Monoclinic Co2Ir7Ag2Cu from first principles

This crystal was built from Co9Ag2Cu (Pm; itself made from Co by substitution) by replacing 77.8% of the Co by Ir in an ordered pattern.

PBEsol: plane-wave DFT, gave the structure
SevenNet-l3i5: machine-learned potential, relaxed for itself
r2SCAN: meta-GGA DFT, at the PBEsol geometry

Computing times, on virtual CPUs of a shared Intel Xeon (Granite Rapids) server
Method | k-points | One run
PBEsol | 6×13×4 | 2.3 min on 16 CPUs
r2SCAN | 6×13×4 | 3.3 min on 8 CPUs
SevenNet-l3i5 | n/a | 1.1 s on 1 CPU
One run is the wall time to compute the 12-atom cell from scratch, at fixed geometry with those k-points, plus any analysis of its bands, orbitals and charges, which differs between methods.

The spins were started parallel, and another order may lie lower.

Property | Method and value
Formation energy (eV/atom) | PBEsol gives 0.183, SevenNet-l3i5 gives 0.102
Spin moment per atom (μB) | PBEsol gives 0.34, r2SCAN gives 0.44
Volume per atom (Å³) | PBEsol gives 13.68, SevenNet-l3i5 gives 14.13
Bulk modulus (GPa) | SevenNet-l3i5 gives 187

It has no band gap in PBEsol, and the states at the Fermi level are mainly Ir d and Co d.

At 0 K, SevenNet-l3i5 finds no imaginary vibration in a supercell of 48 atoms. In PBEsol it is unstable against its elements.

data_Co2Ir7Ag2Cu
_symmetry_space_group_name_H-M 'Pm'
_symmetry_Int_Tables_number 6
_cell_length_a 6.296
_cell_length_b 2.707
_cell_length_c 9.987
_cell_angle_alpha 90
_cell_angle_beta 105.34
_cell_angle_gamma 90
loop_
_atom_site_label
_atom_site_fract_x
_atom_site_fract_y
_atom_site_fract_z
Ir1 0.8602 0.5 0.7994
Co1 0.1409 0 0.6965
Co2 0.5214 0 0.6426
Ir2 0.7981 0.5 0.5391
Ir3 0.1994 0.5 0.4911
Ir4 0.4598 0 0.3749
Ir5 0.1487 0.5 0.188
Ir6 0.1865 0 0.9622
Ir7 0.4663 0.5 0.8482
Cu1 0.8091 0 0.0174
Ag1 0.8663 0 0.3085
Ag2 0.5432 0.5 0.1322